Relaxed structures: PtTa2S6

Sheets with different numbers of layers were taken from layered PtTa2S6, stacked as in the bulk. Each sheet stands free in vacuum, and its atoms and in-plane lattice relaxed.

PtTa2S6 (C2/m), relaxed in rVV10 (our DFT code):
{"group": "C2/m", "cell": {"a": 11.977, "b": 3.311, "c": 10.091, "beta": 115.69}, "sites": [["Pt", "2a", 0, 0, 0], ["S", "4i", 0.0109, 0, 0.2409], ["S", "4i", 0.1595, 0.5, 0.5415], ["S", "4i", 0.2193, 0, 0.1281], ["Ta", "4i", 0.184, 0.5, 0.2931]]}

PtTa2S6 (C2/m), relaxed in rev-vdW-DF2 (CP2K):
{"group": "C2/m", "cell": {"a": 11.821, "b": 3.256, "c": 9.93, "beta": 115.56}, "sites": [["Pt", "2a", 0, 0, 0], ["S", "4i", 0.0093, 0, 0.2421], ["S", "4i", 0.1594, 0.5, 0.5421], ["S", "4i", 0.22, 0, 0.1271], ["Ta", "4i", 0.1826, 0.5, 0.2921]]}

A sheet of PtTa2S6 (C2/m), 1 layer, relaxed in r2SCAN+D3(BJ) (our DFT code):
9
Lattice="9.2258 -0.0096 0 -0.5779 3.2235 0 0 0 16.6605" pbc="T T F"
S 1.443 0.259 6.516
S 4.325 0.775 7.044
S 6.721 2.868 7.059
Ta 2.399 2.094 7.889
Pt 0 0 8.33
Ta 6.249 1.12 8.772
S 1.927 0.345 9.601
S 4.323 2.439 9.617
S 7.204 2.955 10.145

A sheet of PtTa2S6 (C2/m), 1 layer, relaxed in rVV10 (our DFT code):
9
Lattice="9.3497 -0.0048 0 -0.5839 3.2572 0 0 0 16.6605" pbc="T T F"
S 1.468 0.263 6.484
S 4.382 0.786 7.022
S 6.806 2.901 7.039
Ta 2.43 2.117 7.882
Pt 0 0 8.33
Ta 6.335 1.136 8.779
S 1.959 0.351 9.621
S 4.384 2.467 9.639
S 7.298 2.989 10.177

A sheet of PtTa2S6 (C2/m), 1 layer, relaxed in rev-vdW-DF2 (CP2K):
9
Lattice="9.2103 -0.003 0 -0.5746 3.2054 0 0 0 16.6605" pbc="T T F"
S 1.442 0.259 6.49
S 4.318 0.774 7.038
S 6.704 2.856 7.034
Ta 2.384 2.082 7.894
Pt 0 0 8.33
Ta 6.252 1.121 8.767
S 1.932 0.346 9.626
S 4.318 2.428 9.622
S 7.193 2.944 10.171

A sheet of PtTa2S6 (C2/m), 2 layers, relaxed in r2SCAN+D3(BJ) (our DFT code):
18
Lattice="9.2348 -0.0071 0 -0.5776 3.2219 0 0 0 22.5557" pbc="T T F"
S 1.444 0.259 6.532
S 4.329 0.776 7.048
S 6.736 2.87 7.067
Ta 2.406 2.094 7.899
Pt 0.002 0 8.348
Ta 6.251 1.121 8.774
S 1.934 0.347 9.612
S 4.328 2.439 9.624
S 7.201 2.954 10.145
S 0.153 1.69 12.411
S 5.997 1.075 12.944
S 3.025 2.205 12.932
Ta 1.681 0.301 13.781
Pt 7.93 1.422 14.208
Ta 4.948 2.55 14.656
S 3.602 0.646 15.507
S 0.618 1.773 15.489
S 6.487 1.163 16.024

A sheet of PtTa2S6 (C2/m), 2 layers, relaxed in rVV10 (our DFT code):
18
Lattice="9.3642 -0.0026 0 -0.5841 3.258 0 0 0 22.5557" pbc="T T F"
S 1.472 0.264 6.479
S 4.389 0.787 7.007
S 6.826 2.905 7.025
Ta 2.439 2.119 7.871
Pt 0.003 0 8.325
Ta 6.343 1.137 8.76
S 1.968 0.353 9.61
S 4.393 2.469 9.627
S 7.3 2.99 10.156
S 0.159 1.71 12.4
S 6.075 1.089 12.946
S 3.066 2.231 12.929
Ta 1.701 0.305 13.796
Pt 8.04 1.441 14.231
Ta 5.02 2.581 14.685
S 3.654 0.655 15.548
S 0.633 1.795 15.531
S 6.571 1.178 16.077

A sheet of PtTa2S6 (C2/m), 2 layers, relaxed in rev-vdW-DF2 (CP2K):
18
Lattice="9.2288 0.0004 0 -0.5746 3.2052 0 0 0 22.5557" pbc="T T F"
S 1.443 0.259 6.529
S 4.323 0.775 7.066
S 6.724 2.86 7.062
Ta 2.391 2.083 7.927
Pt 9.228 0 8.368
Ta 6.256 1.122 8.79
S 1.938 0.347 9.657
S 4.325 2.429 9.657
S 7.192 2.943 10.19
S 0.161 1.683 12.366
S 5.989 1.074 12.899
S 3.028 2.197 12.899
Ta 1.671 0.3 13.766
Pt 7.928 1.421 14.187
Ta 4.961 2.544 14.628
S 3.604 0.646 15.489
S 0.628 1.767 15.494
S 6.484 1.162 16.027
